Relaxed structures: W2SiGe

One point defect at a time was put into W2SiGe: Si vacancy; W vacancy (next to 4 Ge and 2 Si); W vacancy (next to 2 Ge and 4 Si). The perfect cell has 32 atoms. Its lattice was held, and the atoms relaxed.

W2SiGe (Pmm2), relaxed in PBE (Quantum ESPRESSO):
{"group": "Pmm2", "cell": {"a": 3.179, "b": 3.554, "c": 5.524}, "sites": [["Ge", "1d", 0.5, 0.5, 0.8651], ["Si", "1b", 0, 0.5, 0.3663], ["W", "1a", 0, 0, 0.0411], ["W", "1c", 0.5, 0, 0.5245]]}

A neutral Si vacancy in W2SiGe (Pmm2), 32-atom cell, relaxed in PBE (Quantum ESPRESSO):
{"group": "Fmm2", "cell": {"a": 12.716, "b": 14.217, "c": 11.048}, "sites": [["Ge", "8d", 0.1184, 0, 0.685], ["Ge", "8d", 0.1236, 0, 0.2038], ["Ge", "16e", 0.1254, 0.2486, 0.692], ["Si", "4a", 0, 0, 0.9432], ["Si", "8b", 0.25, 0.25, 0.4439], ["Si", "8c", 0, 0.2403, 0.9395], ["Si", "8d", 0.2417, 0, 0.4398], ["W", "8c", 0, 0.1237, 0.108], ["W", "8c", 0, 0.1293, 0.5897], ["W", "16e", 0.1183, 0.1306, 0.3672], ["W", "16e", 0.128, 0.1217, 0.8616], ["W", "16e", 0.249, 0.1229, 0.106]]}

A neutral W vacancy (next to 4 Ge and 2 Si) in W2SiGe (Pmm2), 32-atom cell, relaxed in PBE (Quantum ESPRESSO):
{"group": "Fmm2", "cell": {"a": 12.716, "b": 14.217, "c": 11.048}, "sites": [["Ge", "16e", 0.1163, 0.1196, 0.5596], ["Ge", "16e", 0.1254, 0.1245, 0.07], ["Si", "8c", 0, 0.1226, 0.8154], ["Si", "8c", 0, 0.1251, 0.3263], ["Si", "16e", 0.2482, 0.1247, 0.3171], ["W", "4a", 0, 0, 0.9797], ["W", "8b", 0.25, 0.25, 0.481], ["W", "8c", 0, 0.2474, 0.9801], ["W", "8d", 0.1221, 0, 0.2397], ["W", "8d", 0.1269, 0, 0.7379], ["W", "8d", 0.2475, 0, 0.9791], ["W", "16e", 0.1243, 0.2482, 0.7366]]}

A neutral W vacancy (next to 2 Ge and 4 Si) in W2SiGe (Pmm2), 32-atom cell, relaxed in PBE (Quantum ESPRESSO):
{"group": "Fmm2", "cell": {"a": 12.716, "b": 14.217, "c": 11.048}, "sites": [["Ge", "8c", 0, 0.1204, 0.2053], ["Ge", "8c", 0, 0.1237, 0.691], ["Ge", "16e", 0.2493, 0.1246, 0.1923], ["Si", "16e", 0.1179, 0.123, 0.4366], ["Si", "16e", 0.1247, 0.1245, 0.9425], ["W", "4a", 0, 0, 0.8626], ["W", "8b", 0.25, 0.25, 0.3645], ["W", "8c", 0, 0.2479, 0.8618], ["W", "8d", 0.1241, 0, 0.1041], ["W", "8d", 0.1255, 0, 0.6032], ["W", "8d", 0.2493, 0, 0.8624], ["W", "16e", 0.1241, 0.2499, 0.6041]]}
